Relaxed structures: Mg2Sn

In Mg2Sn, every Mg atom was replaced by Li or In. Each began in the structure of Mg2Sn, and the atoms and the lattice relaxed within its symmetry.

Li2Sn (Fm-3m), unstable to distortion according to a learned potential, relaxed in r2SCAN (VASP):
{"group": "Fm-3m", "cell": {"a": 6.524}, "sites": [["Li", "8c", 0.25, 0.25, 0.25], ["Sn", "4a", 0, 0, 0]]}

Li2Sn (Fm-3m), unstable to distortion according to a learned potential, relaxed in PBEsol (Quantum ESPRESSO):
{"group": "Fm-3m", "cell": {"a": 6.466}, "sites": [["Li", "8c", 0.25, 0.25, 0.25], ["Sn", "4a", 0, 0, 0]]}

In2Sn (Fm-3m), relaxed in PBEsol (Quantum ESPRESSO):
{"group": "Fm-3m", "cell": {"a": 7.058}, "sites": [["In", "8c", 0.25, 0.25, 0.25], ["Sn", "4a", 0, 0, 0]]}

Li2Sn (Fm-3m), held on the lattice of Mg2Sn, relaxed in r2SCAN (VASP):
{"group": "Fm-3m", "cell": {"a": 6.75}, "sites": [["Li", "8c", 0.25, 0.25, 0.25], ["Sn", "4a", 0, 0, 0]]}

Li2Sn (Fm-3m), held on the lattice of Mg2Sn, relaxed in PBEsol (Quantum ESPRESSO):
{"group": "Fm-3m", "cell": {"a": 6.731}, "sites": [["Li", "8c", 0.25, 0.25, 0.25], ["Sn", "4a", 0, 0, 0]]}
